Relaxed structures: AgNCO

The amount of Ge in AgNCO was varied, by putting it in place of one C atom in cells of 48 and 24 atoms. In each cell the atoms and the lattice relaxed.

AgNCO (R-3), relaxed in r2SCAN+D3(BJ)-ATM+SOC (our DFT code):
{"group": "R-3", "cell": {"a": 15.415, "c": 5.662}, "sites": [["Ag", "18f", 0.0579, 0.8559, 0.0062], ["C", "18f", 0.0501, 0.2129, 0.2695], ["N", "18f", 0.0551, 0.2451, 0.4602], ["O", "18f", 0.054, 0.4481, 0.3262]]}

Ge substituting for C in AgNCO (R-3), 8.33% Ge, relaxed in r2SCAN (our DFT code) (doubtful: two programs disagree under PBEsol):
48
Lattice="0.1184 9.1129 3.8497 7.8111 4.6218 -3.7591 -7.6387 4.384 -3.6831" pbc="T T T"
N -2.33 6.292 -4.926
N 3.387 8.331 -4.86
N -0.872 12.48 -4.864
N 1.185 5.672 -4.388
N 2.508 11.728 -4.371
N -2.644 9.51 -4.184
O -2.63 5.876 -3.809
Ag -5.075 5.198 -3.738
Ag 5.802 6.584 -3.746
O 3.887 8.27 -3.739
O -1.025 12.941 -3.737
Ag -0.522 15.395 -3.682
Ge -0.993 9.335 -3.563
C 1.063 6.083 -3.292
C 2.195 11.338 -3.308
C -4.896 3.76 -2.175
C 6.916 7.628 -2.249
C -1.917 15.835 -2.129
Ag -2.703 8.154 -2.021
O -1.204 3.803 -1.875
Ag -0.569 6.332 -1.904
O 5.154 10.848 -1.88
Ag 2.799 9.878 -1.84
Ag 0.757 11.828 -1.793
O -3.748 12.544 -1.762
Ag 2.18 7.06 -1.748
O -4.992 7.51 -1.737
Ag -1.905 10.91 -1.726
O 1.43 14.349 -1.679
C 2.007 2.261 -1.522
C -6.762 10.64 -1.369
C 5.001 14.454 -1.37
O 4.059 5.24 -1.281
C -1.985 6.804 -0.36
C 3.02 8.406 -0.309
C -0.679 12.007 -0.216
Ag 0.652 2.865 0.021
O 1.257 5.312 0.136
O -3.631 10.014 0.136
O 2.776 12.102 0.132
Ag -5.666 11.599 0.195
Ag 5.134 12.98 0.157
N -2.312 6.524 0.732
N 3.446 8.287 0.779
N -0.878 12.447 0.854
N 1.061 5.792 1.25
N -3.2 9.915 1.284
N 2.443 11.727 1.253

Ge substituting for C in AgNCO (R-3), 8.33% Ge, relaxed in PBEsol (VASP) (doubtful: two programs disagree under PBEsol):
48
Lattice="0.0644 9.0303 3.8201 7.8135 4.5323 -3.7265 -7.7173 4.4015 -3.6819" pbc="T T T"
N -2.421 6.277 -4.948
N 3.368 8.22 -4.868
N -0.945 12.381 -4.869
N 1.125 5.616 -4.343
N 2.471 11.615 -4.321
N -2.775 9.442 -4.017
O -2.716 5.819 -3.843
O 3.894 8.177 -3.753
O -1.118 12.866 -3.75
Ag -5.164 5.139 -3.744
Ag 5.834 6.516 -3.747
Ag -0.68 15.332 -3.692
Ge -1.038 9.264 -3.581
C 2.15 11.191 -3.261
C 0.98 6.051 -3.246
C 6.941 7.481 -2.251
C -4.949 3.726 -2.215
C -2.056 15.78 -2.173
Ag -0.658 6.374 -1.954
Ag -2.756 8.142 -2.013
O -1.196 3.782 -1.908
Ag 2.753 9.727 -1.864
O 5.099 10.711 -1.909
Ag -1.947 10.871 -1.787
Ag 0.716 11.625 -1.787
O -3.815 12.414 -1.814
Ag 2.072 6.983 -1.717
O -5.033 7.519 -1.713
O 1.335 14.196 -1.66
C 2.02 2.203 -1.456
C -6.918 10.603 -1.341
C 4.924 14.335 -1.333
O 3.939 5.165 -1.045
C -2.064 6.806 -0.433
C 2.983 8.294 -0.354
C -0.734 11.87 -0.284
Ag 0.679 2.781 0.052
O 1.126 5.252 0.139
O -3.754 9.98 0.14
Ag -5.819 11.501 0.2
O 2.734 12.01 0.167
Ag 5.086 12.883 0.156
N -2.383 6.502 0.668
N 3.436 8.158 0.733
N -0.927 12.329 0.792
N 0.957 5.734 1.262
N -3.304 9.886 1.284
N 2.404 11.61 1.286

Ge substituting for C in AgNCO (R-3), 8.33% Ge, relaxed in r2SCAN+D3(BJ)-ATM+SOC (our DFT code):
48
Lattice="0.1428 9.0255 3.8402 7.7268 4.5997 -3.7506 -7.5294 4.3194 -3.6733" pbc="T T T"
N -2.273 6.196 -4.892
N 3.375 8.292 -4.83
N -0.861 12.355 -4.831
N 1.228 5.62 -4.393
N 2.493 11.637 -4.381
N -2.574 9.387 -4.201
O -2.569 5.785 -3.772
Ag -5.009 5.143 -3.727
Ag 5.737 6.517 -3.728
O 3.883 8.244 -3.712
O -1.022 12.809 -3.702
Ag -0.462 15.24 -3.669
Ge -0.924 9.235 -3.58
C 1.107 6.025 -3.295
C 2.186 11.247 -3.316
C -4.832 3.726 -2.15
C 6.826 7.575 -2.227
C -1.843 15.654 -2.104
Ag -2.652 8.052 -2.046
O -1.212 3.772 -1.851
Ag -0.507 6.274 -1.895
O 5.135 10.755 -1.871
O -4.931 7.44 -1.758
Ag 2.782 9.802 -1.832
Ag 0.759 11.737 -1.794
Ag 2.226 6.991 -1.746
Ag -1.854 10.763 -1.704
O -3.66 12.441 -1.727
O 1.496 14.212 -1.695
C 1.966 2.249 -1.536
C -6.632 10.523 -1.373
C 4.982 14.312 -1.377
O 4.024 5.172 -1.321
C -1.929 6.745 -0.359
C 3.011 8.351 -0.29
C -0.655 11.884 -0.199
Ag 0.628 2.857 0.017
O 1.288 5.269 0.121
O -3.562 9.867 0.117
O 2.757 11.998 0.107
Ag -5.555 11.48 0.204
Ag 5.092 12.861 0.171
N -2.251 6.46 0.733
N 3.43 8.24 0.802
N -0.859 12.325 0.869
N 1.086 5.747 1.236
N 2.424 11.625 1.23
N -3.13 9.781 1.267
